Tetragonal KCdI2Br from first principles

This crystal was built from CsPbI2Br (Amm2; itself made from CsPbI3 by substitution) by replacing Cs by K, then relaxing it anew from a structure of space group P4/mmm, then replacing Pb by Cd.

Method
The geometry is from PBEsol (VASP, 450 eV cutoff) under symmetry constraints. Single-point runs followed with r2SCAN (VASP). Values from the machine-learned potential SevenNet-l3i5 follow a separate relaxation.

Computing times, on virtual CPUs of a shared server
Method | k-points | One run
PBEsol (VASP) | 7×7×7 | 60 s on 1 CPU
r2SCAN (VASP) | 7×7×7 | 4 min on 1 CPU
SevenNet-l3i5 | n/a | under 1 s on 1 CPU
One run is the wall time to compute the 5-atom cell from scratch, at fixed geometry with those k-points, plus any analysis of its bands, orbitals and charges, which differs between methods.

A machine-learned potential finds that this structure, once disturbed, distorts and gains at least 65 meV per atom. The density of states is a broadened average over interpolated bands, and can be 20% or more from the value at the Fermi level itself. The orbitals' densities at the program's own Fermi level add up to more than the PBEsol density of states. Two such values in three are over 10% too low, and some by half. Spin-orbit coupling is left out of the properties listed below, though the crystal holds I. The formation energy's elemental references include the Br2 molecule and the I2 molecule.

Structure
The crystal is tetragonal (P4/mmm). Its primitive cell in fractional coordinates:
a, b, c = 5.874, 5.874, 5.434 Å; α, β, γ = 90°, 90°, 90°
Br 0 0 0.5
I 0 0.5 0
I 0.5 0 0
K 0.5 0.5 0.5
Cd 0 0 0

Properties
Band gap (eV): PBEsol gives 0.00, r2SCAN gives 0.52
Formation energy (eV/atom): PBEsol gives −1.097, SevenNet-l3i5 gives −1.070
Volume per atom (Å³): PBEsol gives 37.50, SevenNet-l3i5 gives 39.82
Bulk modulus (GPa): SevenNet-l3i5 gives 21
Density of states at E_F (states/eV per atom): PBEsol gives 0.03
Highest phonon at Γ (cm⁻¹): PBEsol gives 164, SevenNet-l3i5 gives 133

It has no band gap in PBEsol, and the states at the Fermi level are mainly I p.

Stability
At 0 K, PBEsol finds it unstable, with imaginary vibration at the zone centre (down to 39i cm⁻¹).